Crystal record: Ti6Mo7 (R-3m)

This crystal was derived from Ti6Cr7 (R-3m) by replacing Cr by Mo.

How was it computed?
The geometry is from PBEsol (VASP, 500 eV cutoff) under symmetry constraints. Single-point runs followed with r2SCAN (VASP). Values from the machine-learned potential MACE-MPA-0 follow a separate relaxation.

Computing times, on virtual CPUs of a shared Intel Xeon server
Method | k-points | One run
PBEsol (VASP) | 8×8×8 | 2.3 min on 12 CPUs
r2SCAN (VASP) | 8×8×8 | 4.3 min on 8 CPUs
MACE-MPA-0 | n/a | under 1 s on 1 CPU
One run is the wall time to compute the 13-atom cell from scratch, at fixed geometry with those k-points, plus any analysis of its bands, orbitals and charges, which differs between methods.

The density of states is a broadened average over interpolated bands, and can be 20% or more from the value at the Fermi level itself.

What does the calculation predict?
Property | Method and value
Formation energy (eV/atom) | PBEsol gives 0.018, MACE-MPA-0 gives 0.039
Volume per atom (Å³) | PBEsol gives 16.36, MACE-MPA-0 gives 16.85
Bulk modulus (GPa) | MACE-MPA-0 gives 161
Density of states within 0.4 eV of E_F (states/eV per atom) | PBEsol gives 1.02, r2SCAN gives 0.90

It has no band gap in PBEsol, and the states at the Fermi level are mainly Ti d and Mo d.

What is known of its stability?
At 0 K, MACE-MPA-0 finds no imaginary vibration in a supercell of 52 atoms.

Where are the atoms?
Trigonal, R-3m (No. 166, hexagonal axes), with a = 5.149 Å, c = 27.795 Å
Ti 6c (0, 0, 0.1681), 6c (0, 0, 0.3514), 6c (0, 0, 0.4572)
Mo 3a (0, 0, 0), 18h (0.3363, 0.1681, 0.0773)